Relaxed structures: Cr3Si

In Cr3Si, one Si atom in 8 was replaced by Mn, Fe or Pt. All runs used one cell of 32 atoms, in which the atoms and the lattice relaxed.

Mn substituting for Si in Cr3Si (Pm-3n), 1 in 8, spin-polarized, relaxed in r2SCAN:
{"group": "Im-3", "cell": {"a": 8.974}, "sites": [["Cr", "24g", 0, 0.2493, 0.3744], ["Cr", "24g", 0, 0.2513, 0.1257], ["Mn", "2a", 0, 0, 0], ["Si", "6b", 0, 0, 0.5], ["Si", "8c", 0.25, 0.25, 0.25]]}

Mn substituting for Si in Cr3Si (Pm-3n), 1 in 8, spin-polarized, relaxed in PBEsol:
{"group": "Im-3", "cell": {"a": 8.934}, "sites": [["Cr", "24g", 0, 0.2489, 0.3744], ["Cr", "24g", 0, 0.2494, 0.1248], ["Mn", "2a", 0, 0, 0], ["Si", "6b", 0, 0, 0.5], ["Si", "8c", 0.25, 0.25, 0.25]]}

Mn substituting for Si in Cr3Si (Pm-3n), 1 in 8, spin-polarized, relaxed in r2SCAN+rVV10:
{"group": "Im-3", "cell": {"a": 8.956}, "sites": [["Cr", "24g", 0, 0.2493, 0.3744], ["Cr", "24g", 0, 0.2512, 0.1256], ["Mn", "2a", 0, 0, 0], ["Si", "6b", 0, 0, 0.5], ["Si", "8c", 0.25, 0.25, 0.25]]}

Fe substituting for Si in Cr3Si (Pm-3n), 1 in 8, spin-polarized, relaxed in r2SCAN:
{"group": "Im-3", "cell": {"a": 8.968}, "sites": [["Cr", "24g", 0, 0.2493, 0.3744], ["Cr", "24g", 0, 0.2503, 0.1252], ["Fe", "2a", 0, 0, 0], ["Si", "6b", 0, 0, 0.5], ["Si", "8c", 0.25, 0.25, 0.25]]}

Fe substituting for Si in Cr3Si (Pm-3n), 1 in 8, spin-polarized, relaxed in PBEsol:
{"group": "Im-3", "cell": {"a": 8.929}, "sites": [["Cr", "24g", 0, 0.249, 0.1248], ["Cr", "24g", 0, 0.2491, 0.3745], ["Fe", "2a", 0, 0, 0], ["Si", "6b", 0, 0, 0.5], ["Si", "8c", 0.25, 0.25, 0.25]]}

Fe substituting for Si in Cr3Si (Pm-3n), 1 in 8, spin-polarized, relaxed in r2SCAN+rVV10:
{"group": "Im-3", "cell": {"a": 8.95}, "sites": [["Cr", "24g", 0, 0.2493, 0.3744], ["Cr", "24g", 0, 0.2502, 0.1252], ["Fe", "2a", 0, 0, 0], ["Si", "6b", 0, 0, 0.5], ["Si", "8c", 0.25, 0.25, 0.25]]}

Pt substituting for Si in Cr3Si (Pm-3n), 1 in 8, relaxed in r2SCAN:
{"group": "Im-3", "cell": {"a": 9.004}, "sites": [["Cr", "24g", 0, 0.2507, 0.3735], ["Cr", "24g", 0, 0.2547, 0.1295], ["Pt", "2a", 0, 0, 0], ["Si", "6b", 0, 0, 0.5], ["Si", "8c", 0.25, 0.25, 0.25]]}

Pt substituting for Si in Cr3Si (Pm-3n), 1 in 8, relaxed in PBEsol:
{"group": "Im-3", "cell": {"a": 8.973}, "sites": [["Cr", "24g", 0, 0.2505, 0.3739], ["Cr", "24g", 0, 0.2545, 0.1289], ["Pt", "2a", 0, 0, 0], ["Si", "6b", 0, 0, 0.5], ["Si", "8c", 0.25, 0.25, 0.25]]}

Pt substituting for Si in Cr3Si (Pm-3n), 1 in 8, relaxed in r2SCAN+rVV10:
{"group": "Im-3", "cell": {"a": 8.986}, "sites": [["Cr", "24g", 0, 0.2506, 0.3736], ["Cr", "24g", 0, 0.2547, 0.1292], ["Pt", "2a", 0, 0, 0], ["Si", "6b", 0, 0, 0.5], ["Si", "8c", 0.25, 0.25, 0.25]]}
